Computed properties of Mo2TiVO8 (P1)

Mo2TiVO8 was built from MoVO4 (Pc; itself made from VO2 by substitution) by replacing 50% of the V by Ti in an ordered pattern.

How was it computed?
Quantum ESPRESSO relaxed the cell in PBE, with GBRV 1.5 ultrasoft PBE pseudopotentials, cutoffs of 40 Ry for the orbitals and 320 Ry for the density, and Gaussian smearing of 0.1 eV. A copy was also relaxed with the machine-learned potential PET-OMat-S.

Computing times, on virtual CPUs of a shared server
Method | k-points | One run
PBE (Quantum ESPRESSO) | 6×6×6 | 2.5 min on 8 CPUs
r2SCAN (VASP) | 6×6×6 | not given
PET-OMat-S | n/a | 3.8 s on 1 CPU
One run is the wall time to compute the 12-atom cell from scratch, at fixed geometry with those k-points, plus any analysis of its bands, orbitals and charges, which differs between methods.

The density of states is a broadened average over interpolated bands, and can be 20% or more from the value at the Fermi level itself.

Where are the atoms?
data_Mo2TiVO8
_symmetry_space_group_name_H-M 'P1'
_symmetry_Int_Tables_number 1
_cell_length_a 4.749
_cell_length_b 5.536
_cell_length_c 5.548
_cell_angle_alpha 62.43
_cell_angle_beta 89.11
_cell_angle_gamma 88.97
loop_
_atom_site_label
_atom_site_fract_x
_atom_site_fract_y
_atom_site_fract_z
O1 0.4592 0.8931 0.4008
O2 0.9705 0.1018 0.1167
O3 0.0475 0.1168 0.5985
O4 0.532 0.8872 0.901
O5 0.9429 0.601 0.5974
O6 0.4548 0.4047 0.8906
O7 0.5545 0.3994 0.4002
O8 0.0408 0.5994 0.1088
Ti1 0.2228 0.7377 0.7321
V1 0.7534 0.781 0.2146
Mo1 0.7504 0.2196 0.7794
Mo2 0.271 0.2585 0.2599

What is known of its stability?
At 0 K, PET-OMat-S finds no imaginary vibration in a supercell of 24 atoms. Its PBE energy of mixing from MoVO4 and MoTiO4 in the Pc structure is +6 meV/atom.

What does the calculation predict?
Property | PBE | PET-OMat-S
Formation energy (eV/atom) | −2.252 | n/a
Volume per atom (Å³) | 10.77 | 11.27
Bulk modulus (GPa) | n/a | 190
Density of states within 0.4 eV of E_F (states/eV per atom) | 0.47 | n/a

It has no band gap in PBE, and the states at the Fermi level are mainly Mo d and V d.